Relaxed structures: NaZnAs

One point defect at a time was put into NaZnAs: As-on-Na antisite; Zn interstitial; O interstitial. The perfect cell has 24 atoms. Its lattice was held, and the atoms relaxed.

NaZnAs (P4/nmm), relaxed in r2SCAN (our DFT code):
{"group": "P4/nmm", "origin": 2, "cell": {"a": 4.145, "c": 7.044}, "sites": [["As", "2c", 0.25, 0.25, 0.783], ["Na", "2c", 0.25, 0.25, 0.3511], ["Zn", "2a", 0.25, 0.75, 0]]}

A neutral As-on-Na antisite in NaZnAs (P4/nmm), 24-atom cell, relaxed in r2SCAN (our DFT code):
{"group": "I4mm", "cell": {"a": 8.29, "c": 14.087}, "sites": [["As", "2a", 0, 0, 0.3567], ["As", "2a", 0, 0, 0.5235], ["As", "2a", 0, 0, 0.8618], ["As", "4b", 0, 0.5, 0.3604], ["As", "8c", 0.2487, 0.2487, 0.1448], ["Na", "2a", 0, 0, 0.0777], ["Na", "4b", 0, 0.5, 0.0742], ["Na", "8c", 0.2465, 0.2465, 0.4319], ["Zn", "8d", 0, 0.2446, 0.7507], ["Zn", "8d", 0, 0.2585, 0.2504]]}

A neutral As-on-Na antisite in NaZnAs (P4/nmm), 24-atom cell, relaxed in PBEsol (VASP):
{"group": "I4mm", "cell": {"a": 8.254, "c": 14.103}, "sites": [["As", "2a", 0, 0, 0.3617], ["As", "2a", 0, 0, 0.5323], ["As", "2a", 0, 0, 0.8614], ["As", "4b", 0, 0.5, 0.3594], ["As", "8c", 0.2494, 0.2494, 0.6433], ["Na", "2a", 0, 0, 0.0773], ["Na", "4b", 0, 0.5, 0.0741], ["Na", "8c", 0.2471, 0.2471, 0.4307], ["Zn", "8d", 0, 0.2457, 0.7504], ["Zn", "8d", 0, 0.2551, 0.2506]]}

A neutral Zn interstitial in NaZnAs (P4/nmm), 24-atom cell, relaxed in r2SCAN (our DFT code):
{"group": "I-4m2", "cell": {"a": 8.29, "c": 14.087}, "sites": [["As", "8i", 0, 0.2487, 0.3838], ["As", "8i", 0, 0.2582, 0.8976], ["Na", "8i", 0, 0.2115, 0.1674], ["Na", "8i", 0, 0.2537, 0.6755], ["Zn", "2a", 0, 0, 0], ["Zn", "2b", 0, 0, 0.5], ["Zn", "2c", 0, 0.5, 0.25], ["Zn", "4f", 0, 0.5, 0.0111], ["Zn", "8g", 0.2414, 0.2414, 0.5]]}

A neutral Zn interstitial in NaZnAs (P4/nmm), 24-atom cell, relaxed in PBEsol (VASP):
{"group": "I-4m2", "cell": {"a": 8.254, "c": 14.103}, "sites": [["As", "8i", 0, 0.2506, 0.3822], ["As", "8i", 0, 0.2594, 0.8976], ["Na", "8i", 0, 0.2099, 0.1665], ["Na", "8i", 0, 0.254, 0.6762], ["Zn", "2a", 0, 0, 0], ["Zn", "2b", 0, 0, 0.5], ["Zn", "2c", 0, 0.5, 0.25], ["Zn", "4f", 0, 0.5, 0.011], ["Zn", "8g", 0.2418, 0.2418, 0.5]]}

A neutral O interstitial in NaZnAs (P4/nmm), 24-atom cell, relaxed in r2SCAN (our DFT code):
{"group": "I4mm", "cell": {"a": 8.29, "c": 14.087}, "sites": [["As", "2a", 0, 0, 0.4358], ["As", "2a", 0, 0, 0.8919], ["As", "4b", 0, 0.5, 0.3949], ["As", "8c", 0.2456, 0.2456, 0.1155], ["Na", "2a", 0, 0, 0.1604], ["Na", "2a", 0, 0, 0.6853], ["Na", "4b", 0, 0.5, 0.1852], ["Na", "8c", 0.2173, 0.2173, 0.3249], ["O", "2a", 0, 0, 0.3091], ["Zn", "8d", 0, 0.2459, 0.999], ["Zn", "8d", 0, 0.2697, 0.5166]]}

A neutral O interstitial in NaZnAs (P4/nmm), 24-atom cell, relaxed in PBEsol (VASP):
{"group": "I4mm", "cell": {"a": 8.254, "c": 14.103}, "sites": [["As", "2a", 0, 0, 0.4373], ["As", "2a", 0, 0, 0.8908], ["As", "4b", 0, 0.5, 0.3944], ["As", "8c", 0.245, 0.245, 0.1156], ["Na", "2a", 0, 0, 0.1605], ["Na", "2a", 0, 0, 0.6844], ["Na", "4b", 0, 0.5, 0.1853], ["Na", "8c", 0.2182, 0.2182, 0.3252], ["O", "2a", 0, 0, 0.3095], ["Zn", "8d", 0, 0.2457, 0.9988], ["Zn", "8d", 0, 0.2708, 0.5166]]}
